Relaxed structures: NaZnP

One point defect at a time was put into NaZnP: Zn-on-Na antisite; P vacancy. The perfect cell has 24 atoms. Its lattice was held, and the atoms relaxed.

A neutral Zn-on-Na antisite in NaZnP (P4/nmm), 24-atom cell, relaxed in PBEsol (VASP):
{"group": "I4mm", "cell": {"a": 8.015, "c": 13.693}, "sites": [["Na", "2a", 0, 0, 0.073], ["Na", "4b", 0, 0.5, 0.0717], ["Na", "8c", 0.2469, 0.2469, 0.4297], ["P", "2a", 0, 0, 0.3587], ["P", "2a", 0, 0, 0.8582], ["P", "4b", 0, 0.5, 0.3551], ["P", "8c", 0.2467, 0.2467, 0.6432], ["Zn", "2a", 0, 0, 0.5653], ["Zn", "8d", 0, 0.247, 0.7507], ["Zn", "8d", 0, 0.2512, 0.2492]]}

A neutral P vacancy in NaZnP (P4/nmm), 24-atom cell, spin-polarized, relaxed in PBEsol (VASP):
{"group": "I4mm", "cell": {"a": 8.015, "c": 13.693}, "sites": [["Na", "2a", 0, 0, 0.1747], ["Na", "2a", 0, 0, 0.6789], ["Na", "4b", 0, 0.5, 0.1771], ["Na", "8c", 0.2463, 0.2463, 0.8235], ["P", "2a", 0, 0, 0.8966], ["P", "4b", 0, 0.5, 0.3949], ["P", "8c", 0.2497, 0.2497, 0.6059], ["Zn", "8d", 0, 0.2366, 0.4975], ["Zn", "8d", 0, 0.2532, 0.0011]]}
